Relaxed structures: ZnGeN2

Films of ZnGeN2 with (11-20) faces were cut to different thicknesses. Each has the bulk's composition, and bare surfaces. Indices refer to the conventional cell of the ordered crystal (P3m1). The in-plane lattice was held at the bulk's, and all atoms relaxed.

The (11-20) surface of ZnGeN2 (P3m1), 4.8 Å film, relaxed in PBE (GPAW):
12
Lattice="5.3576 0 0 0 5.567 0 0 0 16.2139" pbc="T T F"
N 3.461 4.682 6.37
N 0.682 2.789 6.571
Zn 2.632 2.931 6.665
Ge 5.189 4.42 6.662
N 0.653 0.008 8.107
Zn 2.766 0.031 8.107
N 3.483 1.864 8.107
Ge 5.334 1.855 8.107
Zn 2.632 2.931 9.549
N 0.682 2.789 9.643
Ge 5.189 4.42 9.552
N 3.461 4.682 9.844

The (11-20) surface of ZnGeN2 (P3m1), 6.4 Å film, relaxed in PBE (GPAW):
16
Lattice="5.3576 0 0 0 5.567 0 0 0 17.8209" pbc="T T F"
N 3.458 4.68 6.285
N 0.704 2.829 6.681
Zn 2.65 2.958 6.728
Ge 5.154 4.431 6.723
Zn 2.749 0.002 7.994
N 3.462 1.848 8.121
Ge 5.294 1.823 8.055
N 0.638 5.554 8.068
N 3.462 4.631 9.7
N 0.638 2.771 9.753
Zn 2.749 2.785 9.827
Ge 5.294 4.606 9.765
N 0.704 0.045 11.14
Zn 2.65 0.174 11.093
Ge 5.154 1.647 11.098
N 3.458 1.897 11.536

The (11-20) surface of ZnGeN2 (P3m1), 8.0 Å film, relaxed in PBE (GPAW):
20
Lattice="5.3576 0 0 0 5.567 0 0 0 19.4279" pbc="T T F"
N 3.458 4.7 6.289
N 0.7 2.836 6.67
Zn 2.646 2.961 6.673
Ge 5.15 4.43 6.72
Zn 2.755 0.001 8.027
N 3.46 1.843 8.045
Ge 5.292 1.845 8.078
N 0.636 5.566 8.117
N 0.617 2.741 9.714
Zn 2.752 2.741 9.714
N 3.441 4.639 9.714
Ge 5.271 4.608 9.714
N 0.636 5.566 11.311
Zn 2.755 0.001 11.401
N 3.46 1.843 11.383
Ge 5.292 1.845 11.35
Ge 5.15 4.43 12.707
N 0.7 2.836 12.757
Zn 2.646 2.961 12.755
N 3.458 4.7 13.139

The (11-20) surface of ZnGeN2 (P3m1), 9.6 Å film, relaxed in PBE (GPAW):
24
Lattice="5.3576 0 0 0 5.567 0 0 0 21.0349" pbc="T T F"
N 3.464 4.706 6.257
N 0.709 2.847 6.711
Zn 2.656 2.975 6.677
Ge 5.148 4.438 6.728
Zn 2.745 0.01 7.988
N 0.633 0.001 8.117
N 3.458 1.849 8.051
Ge 5.287 1.84 8.087
N 3.435 4.628 9.648
Zn 2.75 2.743 9.732
Ge 5.259 4.614 9.727
N 0.621 2.75 9.755
Ge 5.259 1.831 11.308
N 0.621 5.534 11.28
Zn 2.75 5.527 11.303
N 3.435 1.845 11.387
N 0.633 2.784 12.918
Ge 5.287 4.623 12.948
Zn 2.745 2.794 13.047
N 3.458 4.632 12.984
N 0.709 0.064 14.324
Ge 5.148 1.655 14.307
Zn 2.656 0.192 14.358
N 3.464 1.922 14.777
